Orthorhombic Hf3CoGe2 from first principles

The starting structure is a calculated one from the Alexandria database (agm005734373).

Our DFT code relaxed the cell in r2SCAN, with our DFT code's soft PAW datasets, plane waves to 500 eV, Gaussian smearing of 0.1 eV. That geometry also served for the hybrid HSE06 (our DFT code). A copy was also relaxed with PBEsol (our DFT code) and the machine-learned potential PET-OMat-S.

Computing times, on virtual CPUs of a shared AMD EPYC server
Method | k-points | One run
r2SCAN (our DFT code) | 3×9×3 | 1.9 min on 2 CPUs
r2SCAN (VASP) | 3×9×3 | not given
PBEsol (our DFT code) | 3×9×3 | 84 s on 2 CPUs
r2SCAN+rVV10 (our DFT code) | 3×9×3 | 53 s on 4 CPUs
OFR2 (VASP) | 3×9×3 | not given
HSE06 (our DFT code) | 3×9×3 | 3 min on 16 CPUs
HSEsol (our DFT code) | 3×9×3 | 89 s on 16 CPUs
PET-OMat-S | n/a | under 1 s on 1 CPU
One run is the wall time to compute the 24-atom cell from scratch, at fixed geometry with those k-points, plus any analysis of its bands, orbitals and charges, which differs between methods.

The properties listed below are for a state with no moment on Co. HSE06 tends to make a metal's bands too wide and its moments too large, so a GGA is often nearer to measurement. The density of states is a broadened average over interpolated bands, and can be 20% or more from the value at the Fermi level itself.

Property | r2SCAN | HSE06 | PBEsol | PET-OMat-S
Formation energy (eV/atom) | −0.636 | n/a | −0.682 | −0.629
Volume per atom (Å³) | 17.68 | n/a | 17.33 | 17.90
Bulk modulus (GPa) | n/a | n/a | 146 | 140
Density of states within 0.4 eV of E_F (states/eV per atom) | 0.57 | 0.42 | 0.64 | n/a
Shear modulus (GPa) | n/a | n/a | 71 | 62
Debye temperature from elasticity (K) | n/a | n/a | 314 | 296
Highest phonon at Γ (cm⁻¹) | n/a | n/a | 301 | 286

It has no band gap in r2SCAN, and the states at the Fermi level are mainly Hf d and Co d. It has none in HSE06 or HSEsol either.

At 0 K, PBEsol finds no imaginary vibration at the zone centre.

data_Hf3CoGe2
_symmetry_space_group_name_H-M 'Pnma'
_symmetry_Int_Tables_number 62
_cell_length_a 10.57
_cell_length_b 3.856
_cell_length_c 10.412
_cell_angle_alpha 90
_cell_angle_beta 90
_cell_angle_gamma 90
loop_
_atom_site_label
_atom_site_fract_x
_atom_site_fract_y
_atom_site_fract_z
Co1 0.1331 0.25 0.3612
Ge1 0.1904 0.75 0.004
Ge2 0.0143 0.75 0.3097
Hf1 0.0514 0.25 0.1244
Hf2 0.2177 0.25 0.805
Hf3 0.3802 0.25 0.0595